Computed properties of Ba3ZrFe2O9 (P-3m1)

The starting structure is a calculated one from the Alexandria database (agm004674483).

The geometry is from r2SCAN (our DFT code, 500 eV cutoff) under symmetry constraints. Values from PBEsol (our DFT code) and the machine-learned potential PET-OMat-S follow a separate relaxation.

Computing times, on virtual CPUs of a shared AMD EPYC server
Method | k-points | One run
r2SCAN (our DFT code) | 5×5×4 | 1.8 min on 1 CPU
r2SCAN (VASP) | 5×5×4 | not given
PBEsol (our DFT code) | 5×5×4 | 50 s on 1 CPU
HSE06 (our DFT code) | 2×2×2 | 56 s on 1 CPU
HISS (our DFT code) | 2×2×2 | 69 s on 1 CPU
PET-OMat-S | n/a | under 1 s on 1 CPU
PBEsol+DMFT (w2dynamics) | 8×8×6 | not given
One run is the wall time to compute the 15-atom cell from scratch, at fixed geometry with those k-points, plus any analysis of its bands, orbitals and charges, which differs between methods. Semilocal runs correct the energies, forces and stresses of HSE06 (our DFT code) and HISS (our DFT code) for a coarse k-mesh, and a single run's time leaves them out. DMFT's k-points and times are for primitive cells, which can have fewer atoms, and one run covers its bands and all the iterations of its loop.

r2SCAN often misses the gap of magnetic compounds like this one. The spins were started parallel, and another order may lie lower.

The crystal is trigonal (P-3m1). Its primitive cell in fractional coordinates:
a, b, c = 5.686, 5.686, 6.972 Å; α, β, γ = 90°, 90°, 120°
O 0.5 0 0
O 0 0.5 0
O 0.5 0.5 0
O 0.1725 0.8275 0.6753
O 0.8275 0.1725 0.3247
O 0.1725 0.345 0.6753
O 0.8275 0.655 0.3247
O 0.655 0.8275 0.6753
O 0.345 0.1725 0.3247
Fe 0.3333 0.6667 0.8367
Fe 0.6667 0.3333 0.1633
Zr 0 0 0.5
Ba 0 0 0
Ba 0.3333 0.6667 0.3248
Ba 0.6667 0.3333 0.6752

Zr has 6 O at 2.09 Å; Fe has 6 O at 1.94 to 2.00 Å.

Method | Formation energy (eV/atom) | Bulk modulus (GPa) | Shear modulus (GPa)
r2SCAN | −2.651 | n/a | n/a
PBEsol | −2.459 | 156 | 91
PET-OMat-S | n/a | 122 | 73

mBJ in the program VASP has no result, as it failed a test of convergence.

At 0 K, PBEsol finds it unstable, with imaginary vibration at the zone centre (down to 82i cm⁻¹).